Computed properties of CsAu2I3 (Cmcm)

The starting structure is that of CsCu2Cl3 (Cmcm), with Cl replaced by I and Cu replaced by Au.

Structure relaxed by PBE in the program Quantum ESPRESSO. Also run on that structure: the hybrid HSE06@PBE (GPAW). Relaxed separately: the machine-learned potential PET-OMat-S.

Computing times, on virtual CPUs of a shared server
Method | k-points | One run
PBE (Quantum ESPRESSO) | 3×3×5 | 3 min on 8 CPUs
HSE06@PBE (GPAW) | 2×2×3 | not given
PET-OMat-S | n/a | under 1 s on 1 CPU
One run is the wall time to compute the 12-atom cell from scratch, at fixed geometry with those k-points, plus any analysis of its bands, orbitals and charges, which differs between methods.

A machine-learned potential finds that this structure, once disturbed, distorts and gains at least 79 meV per atom. Spin-orbit coupling is left out of the properties listed below, though the crystal holds I. The formation energy's elemental references include the I2 molecule.

Property | Method and value
Band gap (eV) | PBE gives 1.47, HSE06@PBE gives 2.37
Formation energy (eV/atom) | PBE gives −0.610, PET-OMat-S gives −0.622
Volume per atom (Å³) | PBE gives 42.59, PET-OMat-S gives 43.35

In PBE the gap is direct; the valence edge is mainly I p and Au d.

At 0 K, PET-OMat-S finds it unstable, with imaginary vibration at the zone centre (down to 34i cm⁻¹).

data_CsAu2I3
_symmetry_space_group_name_H-M 'Cmcm'
_symmetry_Int_Tables_number 63
_cell_length_a 11.967
_cell_length_b 15.022
_cell_length_c 5.686
_cell_angle_alpha 90
_cell_angle_beta 90
_cell_angle_gamma 90
loop_
_atom_site_label
_atom_site_fract_x
_atom_site_fract_y
_atom_site_fract_z
I1 0 0.1028 0.25
I2 0.2132 0.3609 0.25
Cs1 0 0.7148 0.25
Au1 0.1879 0 0

Cs has 8 I at 3.95 to 4.07 Å.